LiCoNbO4 (P4322)

The starting structure is Materials Project mp-777452.

VASP relaxed the atoms and the lattice in PBE+U, with PBE PAW potentials (Li_sv, O, Co, Nb_pv), a 520 eV cutoff, Gaussian smearing of 0.05 eV, U = 3.32 eV on Co d and 4×4×3 k-points along the computed cell's own vectors. r2SCAN was run once at that geometry, with no U, from the same starting spins. The spins are collinear and spin–orbit coupling is left out, so no moment has an orbital part. An atom's moment is the part within a sphere round it, so the atoms' moments needn't add up to the cell's. In a test, such moments on V to Ni lay typically 0.2 to 0.4 μB from measured ordered moments. In a test, a search of spin orders like the one below ended with antiparallel spins for three in four known antiferromagnets, and with parallel ones for seven in eight ferromagnets.

Computing times, on virtual CPUs of a shared server
Method | k-points | Work | Runs | Total CPU time
PBE+U (VASP) | 4×4×3 | 1 cell of 28 atoms, relaxed | 6 | 3.1 h
r2SCAN (VASP) | 4×4×3 | 1 cell of 28 atoms, fixed geometry | 1 | 64 min
A total includes any relaxation, mostly from another method's geometry, and further runs for band edges, spin states, other properties or references, whose cells and meshes can differ.

The PBE+U formation energy is against the pure elements, each relaxed by the same method but with no U on Co. It includes the fitted corrections of Wang et al. (2021) that the Materials Project uses: −0.687 eV for each O and −1.638 eV for each Co. In a test on known compounds, such values lay typically 0.05 eV per atom from measured enthalpies, and over 0.18 in one case of ten. It doesn't show whether the crystal is stable against other compounds.

The crystal is tetragonal (P4322). Its 28-atom cell in fractional coordinates:
a, b, c = 6.164, 6.164, 8.481 Å; α, β, γ = 90°, 90°, 90°
Li 0.2159 0 0.75
Li 0.7841 0 0.25
Li 0 0.7841 0
Li 0 0.2159 0.5
O 0.2626 0.9836 0.0033
O 0.7374 0.9836 0.9967
O 0.0164 0.7374 0.7467
O 0.9836 0.7374 0.2533
O 0.0164 0.2626 0.7533
O 0.9836 0.2626 0.2467
O 0.2626 0.0164 0.4967
O 0.7374 0.0164 0.5033
O 0.4832 0.734 0.7659
O 0.5168 0.734 0.2341
O 0.266 0.5168 0.9841
O 0.734 0.5168 0.0159
O 0.266 0.4832 0.5159
O 0.734 0.4832 0.4841
O 0.5168 0.266 0.2659
O 0.4832 0.266 0.7341
Co 0.2585 0.2585 0.125
Co 0.7415 0.2585 0.875
Co 0.2585 0.7415 0.375
Co 0.7415 0.7415 0.625
Nb 0.5 0.7867 0
Nb 0.2133 0.5 0.75
Nb 0.7867 0.5 0.25
Nb 0.5 0.2133 0.5

Spin moments in μB, in the same order of atoms:
PBE+U: 0.00 0.00 0.00 0.00 0.02 −0.02 0.02 −0.02 −0.02 0.02 −0.02 0.02 0.03 −0.03 0.03 −0.03 −0.03 0.03 0.03 −0.03 2.69 −2.69 −2.69 2.69 0.00 0.00 0.00 0.00
r2SCAN: 0.00 0.00 0.00 0.00 0.04 −0.04 0.04 −0.04 −0.04 0.04 −0.04 0.04 0.05 −0.05 0.05 −0.05 −0.05 0.05 0.05 −0.05 2.64 −2.64 −2.64 2.64 0.00 0.00 0.00 0.00

Net spin moment of the 28-atom cell: PBE+U gives 0.00 μB, r2SCAN gives 0.00 μB
Formation energy: PBE+U gives −2.450 eV/atom
Volume: PBE+U gives 11.51 Å³ per atom

In PBE+U the state given has antiparallel spins that cancel, and a gap at the computed k-points. Its spins started with sizes of 4 μB on Co. The crystal was first relaxed from a start with parallel spins, and two other patterns of signs were then tried at that geometry. The lower lay 6 meV per atom of Co below the first state, so it was relaxed in its turn and is the one given. The first had parallel spins, with a net moment of 12.00 μB for this cell. So small a difference leaves the true order open. The relaxation kept the symmetry of the atoms and their starting spins. Any distortions of under 0.02 Å were then averaged out.